Relaxed structures: Ge7Se6Te

Hydrostatic pressure was applied to Ge7Se6Te. The atoms and the lattice relaxed at each pressure.

Ge7Se6Te (C2/m), unstable to distortion according to a learned potential, relaxed in GAM (VASP):
{"group": "C2/m", "cell": {"a": 19.045, "b": 4.154, "c": 10.407, "beta": 110.17}, "sites": [["Ge", "2d", 0, 0.5, 0.5], ["Ge", "4i", 0.0846, 0, 0.2123], ["Ge", "4i", 0.1422, 0.5, 0.9414], ["Ge", "4i", 0.1823, 0, 0.61], ["Se", "4i", 0.0733, 0, 0.6968], ["Se", "4i", 0.1367, 0.5, 0.4305], ["Se", "4i", 0.1958, 0, 0.1209], ["Te", "2b", 0, 0.5, 0]]}

Ge7Se6Te (C2/m), unstable to distortion according to a learned potential, relaxed in WC (SIESTA):
{"group": "C2/m", "cell": {"a": 17.526, "b": 4.023, "c": 9.84, "beta": 111.97}, "sites": [["Ge", "2d", 0, 0.5, 0.5], ["Ge", "4i", 0.0757, 0, 0.2274], ["Ge", "4i", 0.146, 0.5, 0.9253], ["Ge", "4i", 0.2146, 0, 0.6457], ["Se", "4i", 0.0722, 0, 0.7135], ["Se", "4i", 0.1451, 0.5, 0.4371], ["Se", "4i", 0.2114, 0, 0.1424], ["Te", "2b", 0, 0.5, 0]]}

Ge7Se6Te (C2/m), at 1.5 GPa, relaxed in r2SCAN (VASP):
{"group": "C2/m", "cell": {"a": 17.348, "b": 3.982, "c": 9.73, "beta": 111.99}, "sites": [["Ge", "2d", 0, 0.5, 0.5], ["Ge", "4i", 0.0772, 0, 0.2263], ["Ge", "4i", 0.146, 0.5, 0.9262], ["Ge", "4i", 0.2124, 0, 0.6434], ["Se", "4i", 0.0726, 0, 0.7135], ["Se", "4i", 0.1447, 0.5, 0.4369], ["Se", "4i", 0.2114, 0, 0.1425], ["Te", "2b", 0, 0.5, 0]]}

Ge7Se6Te (C2/m), at 1.5 GPa, relaxed in PBEsol (VASP):
{"group": "C2/m", "cell": {"a": 17.172, "b": 3.944, "c": 9.64, "beta": 111.99}, "sites": [["Ge", "2d", 0, 0.5, 0.5], ["Ge", "4i", 0.0757, 0, 0.2277], ["Ge", "4i", 0.1464, 0.5, 0.9253], ["Ge", "4i", 0.2149, 0, 0.6453], ["Se", "4i", 0.0722, 0, 0.7136], ["Se", "4i", 0.1451, 0.5, 0.4372], ["Se", "4i", 0.2113, 0, 0.1426], ["Te", "2b", 0, 0.5, 0]]}

Ge7Se6Te (C2/m), at 1.5 GPa, relaxed in GAM (VASP):
{"group": "C2/m", "cell": {"a": 18.442, "b": 4.115, "c": 10.191, "beta": 111.11}, "sites": [["Ge", "2d", 0, 0.5, 0.5], ["Ge", "4i", 0.0848, 0, 0.216], ["Ge", "4i", 0.1451, 0.5, 0.9375], ["Ge", "4i", 0.1901, 0, 0.6213], ["Se", "4i", 0.0736, 0, 0.7039], ["Se", "4i", 0.1405, 0.5, 0.4357], ["Se", "4i", 0.2023, 0, 0.128], ["Te", "2b", 0, 0.5, 0]]}

Ge7Se6Te (C2/m), at 1.5 GPa, relaxed in WC (SIESTA):
{"group": "C2/m", "cell": {"a": 17.4, "b": 3.997, "c": 9.764, "beta": 112.01}, "sites": [["Ge", "2d", 0, 0.5, 0.5], ["Ge", "4i", 0.0751, 0, 0.2271], ["Ge", "4i", 0.146, 0.5, 0.9254], ["Ge", "4i", 0.2152, 0, 0.6457], ["Se", "4i", 0.0721, 0, 0.7134], ["Se", "4i", 0.1452, 0.5, 0.4373], ["Se", "4i", 0.2112, 0, 0.1421], ["Te", "2b", 0, 0.5, 0]]}

Ge7Se6Te (C2/m), at 3 GPa, relaxed in r2SCAN (VASP):
{"group": "C2/m", "cell": {"a": 17.218, "b": 3.954, "c": 9.662, "beta": 112.0}, "sites": [["Ge", "2d", 0, 0.5, 0.5], ["Ge", "4i", 0.0765, 0, 0.2267], ["Ge", "4i", 0.1461, 0.5, 0.9261], ["Ge", "4i", 0.2133, 0, 0.6441], ["Se", "4i", 0.0724, 0, 0.7136], ["Se", "4i", 0.1449, 0.5, 0.4371], ["Se", "4i", 0.2115, 0, 0.1426], ["Te", "2b", 0, 0.5, 0]]}

Ge7Se6Te (C2/m), at 3 GPa, relaxed in PBEsol (VASP):
{"group": "C2/m", "cell": {"a": 17.056, "b": 3.918, "c": 9.575, "beta": 112.0}, "sites": [["Ge", "2d", 0, 0.5, 0.5], ["Ge", "4i", 0.0755, 0, 0.228], ["Ge", "4i", 0.1464, 0.5, 0.9253], ["Ge", "4i", 0.2151, 0, 0.6457], ["Se", "4i", 0.0722, 0, 0.7136], ["Se", "4i", 0.1452, 0.5, 0.4375], ["Se", "4i", 0.2111, 0, 0.1424], ["Te", "2b", 0, 0.5, 0]]}

Ge7Se6Te (C2/m), at 3 GPa, relaxed in GAM (VASP):
{"group": "C2/m", "cell": {"a": 18.069, "b": 4.079, "c": 10.037, "beta": 111.65}, "sites": [["Ge", "2d", 0, 0.5, 0.5], ["Ge", "4i", 0.0837, 0, 0.2195], ["Ge", "4i", 0.1458, 0.5, 0.9343], ["Ge", "4i", 0.1965, 0, 0.6291], ["Se", "4i", 0.0739, 0, 0.7082], ["Se", "4i", 0.1422, 0.5, 0.4371], ["Se", "4i", 0.2062, 0, 0.1336], ["Te", "2b", 0, 0.5, 0]]}

Ge7Se6Te (C2/m), at 3 GPa, relaxed in WC (SIESTA):
{"group": "C2/m", "cell": {"a": 17.284, "b": 3.97, "c": 9.695, "beta": 111.98}, "sites": [["Ge", "2d", 0, 0.5, 0.5], ["Ge", "4i", 0.0754, 0, 0.2272], ["Ge", "4i", 0.1461, 0.5, 0.9253], ["Ge", "4i", 0.2152, 0, 0.6458], ["Se", "4i", 0.0721, 0, 0.7135], ["Se", "4i", 0.1454, 0.5, 0.4376], ["Se", "4i", 0.2111, 0, 0.1421], ["Te", "2b", 0, 0.5, 0]]}

Ge7Se6Te (C2/m), at 6 GPa, relaxed in r2SCAN (VASP):
{"group": "C2/m", "cell": {"a": 16.994, "b": 3.906, "c": 9.54, "beta": 112.03}, "sites": [["Ge", "2d", 0, 0.5, 0.5], ["Ge", "4i", 0.0758, 0, 0.2271], ["Ge", "4i", 0.1463, 0.5, 0.9259], ["Ge", "4i", 0.2144, 0, 0.6448], ["Se", "4i", 0.0723, 0, 0.7136], ["Se", "4i", 0.1451, 0.5, 0.4373], ["Se", "4i", 0.2113, 0, 0.1426], ["Te", "2b", 0, 0.5, 0]]}

Ge7Se6Te (C2/m), at 6 GPa, relaxed in PBEsol (VASP):
{"group": "C2/m", "cell": {"a": 16.849, "b": 3.873, "c": 9.459, "beta": 112.02}, "sites": [["Ge", "2d", 0, 0.5, 0.5], ["Ge", "4i", 0.0752, 0, 0.2285], ["Ge", "4i", 0.1466, 0.5, 0.9252], ["Ge", "4i", 0.2156, 0, 0.6463], ["Se", "4i", 0.0722, 0, 0.7136], ["Se", "4i", 0.1454, 0.5, 0.4381], ["Se", "4i", 0.2108, 0, 0.1422], ["Te", "2b", 0, 0.5, 0]]}

Ge7Se6Te (C2/m), at 6 GPa, relaxed in GAM (VASP):
{"group": "C2/m", "cell": {"a": 17.547, "b": 4.014, "c": 9.826, "beta": 111.96}, "sites": [["Ge", "2d", 0, 0.5, 0.5], ["Ge", "4i", 0.0798, 0, 0.2243], ["Ge", "4i", 0.1454, 0.5, 0.9277], ["Ge", "4i", 0.2083, 0, 0.6405], ["Se", "4i", 0.0735, 0, 0.7131], ["Se", "4i", 0.144, 0.5, 0.4367], ["Se", "4i", 0.2105, 0, 0.1413], ["Te", "2b", 0, 0.5, 0]]}

Ge7Se6Te (C2/m), at 6 GPa, relaxed in WC (SIESTA):
{"group": "C2/m", "cell": {"a": 17.069, "b": 3.927, "c": 9.579, "beta": 112.08}, "sites": [["Ge", "2d", 0, 0.5, 0.5], ["Ge", "4i", 0.0749, 0, 0.228], ["Ge", "4i", 0.1463, 0.5, 0.9252], ["Ge", "4i", 0.2157, 0, 0.6465], ["Se", "4i", 0.0723, 0, 0.7133], ["Se", "4i", 0.1454, 0.5, 0.438], ["Se", "4i", 0.2109, 0, 0.1419], ["Te", "2b", 0, 0.5, 0]]}
